PtCd5 (Cmmm)

This crystal was derived from PtAu5 (Cmmm) by replacing Au by Cd.

The geometry is from PBEsol (our DFT code, 420 eV cutoff) under symmetry constraints. Values from the hybrid HSE06 (our DFT code), the machine-learned potential SevenNet-l3i5 and r2SCAN (our DFT code) follow a separate relaxation.

Computing times, on virtual CPUs of a shared AMD EPYC server
Method | k-points | One run
PBEsol (our DFT code) | 9×9×9 | 45 s on 1 CPU
r2SCAN (our DFT code) | 9×9×9 | 48 s on 1 CPU
mBEEF (VASP) | 9×9×9 | not given
HSE06 (our DFT code) | 7×7×7 | 39 s on 6 CPUs
SevenNet-l3i5 | n/a | under 1 s on 1 CPU
One run is the wall time to compute the 6-atom cell from scratch, at fixed geometry with those k-points, plus any analysis of its bands, orbitals and charges, which differs between methods.

HSE06 tends to make a metal's bands too wide and its moments too large, so a GGA is often nearer to measurement. The density of states is a broadened average over interpolated bands, and can be 20% or more from the value at the Fermi level itself.

The crystal is orthorhombic (Cmmm). Its primitive cell in extended XYZ format, in Å:
6
Lattice="-6.3477 0 2.1064 6.3477 0 2.1064 0 4.2095 0" pbc="T T T"
Pt 0 0 0
Cd 0 2.105 2.106
Cd -2.031 0 2.106
Cd 2.031 0 2.106
Cd -4.287 2.105 2.106
Cd 4.287 2.105 2.106

Property | PBEsol | HSE06 | SevenNet-l3i5 | r2SCAN
Formation energy (eV/atom) | −0.118 | −0.177 | −0.118 | −0.139
Volume per atom (Å³) | 18.76 | 19.58 | 20.12 | 19.33
Bulk modulus (GPa) | 93 | n/a | n/a | 85
Density of states at E_F (states/eV per atom) | 0.28 | 0.25 | n/a | 0.28
Shear modulus (GPa) | 25 | n/a | n/a | 21
Debye temperature from elasticity (K) | 188 | n/a | n/a | 176
Highest phonon at Γ (cm⁻¹) | 151 | 144 | 138 | 146

It has no band gap in PBEsol, and the states at the Fermi level are mainly Cd p and Cd s. It has none in HSE06 either.

At 0 K, PBEsol finds no imaginary vibration at the zone centre, though SevenNet-l3i5 finds almost no stiffness against one strain.